Relaxed structures: MgSnN2

Films of MgSnN2 with (11-20) faces were cut to different thicknesses. Each has the bulk's composition, and bare surfaces. The in-plane lattice was held at the bulk's, and all atoms relaxed.

The (11-20) surface of MgSnN2 (P-6m2), 3.7 Å film, relaxed in PBE (VASP):
8
Lattice="4.4001 0 0 0 6.4727 0 0 0 14.8685" pbc="T T F"
N 2.2 1.082 6.523
N 0 3.216 6.483
Mg 0 1.134 6.608
Sn 2.2 3.198 6.554
N 2.2 4.319 8.346
Mg 0 4.37 8.26
Sn 2.2 6.435 8.315
N 0 6.452 8.385

The (11-20) surface of MgSnN2 (P-6m2), 5.6 Å film, relaxed in PBE (VASP):
12
Lattice="4.4001 0 0 0 6.4727 0 0 0 16.737" pbc="T T F"
N 2.2 1.084 6.497
N 0 3.224 6.509
Sn 2.2 3.187 6.509
Mg 0 1.099 6.578
Sn 2.2 0.062 8.369
N 2.2 4.31 8.369
Mg 0 4.354 8.369
N 0 6.449 8.369
Mg 0 1.099 10.159
N 2.2 1.084 10.24
N 0 3.224 10.228
Sn 2.2 3.187 10.228

The (11-20) surface of MgSnN2 (P-6m2), 7.5 Å film, relaxed in PBE (VASP):
16
Lattice="4.4001 0 0 0 6.4727 0 0 0 18.6056" pbc="T T F"
N 2.2 1.094 6.531
N 0 3.23 6.498
Sn 2.2 3.196 6.495
Mg 0 1.113 6.614
N 2.2 4.304 8.345
Sn 2.2 0.015 8.355
Mg 0 4.33 8.369
N 0 6.452 8.39
Mg 0 1.093 10.236
N 0 3.216 10.216
N 2.2 1.067 10.261
Sn 2.2 3.252 10.25
Mg 0 4.349 11.992
N 2.2 4.33 12.074
Sn 2.2 6.432 12.111
N 0 6.466 12.108
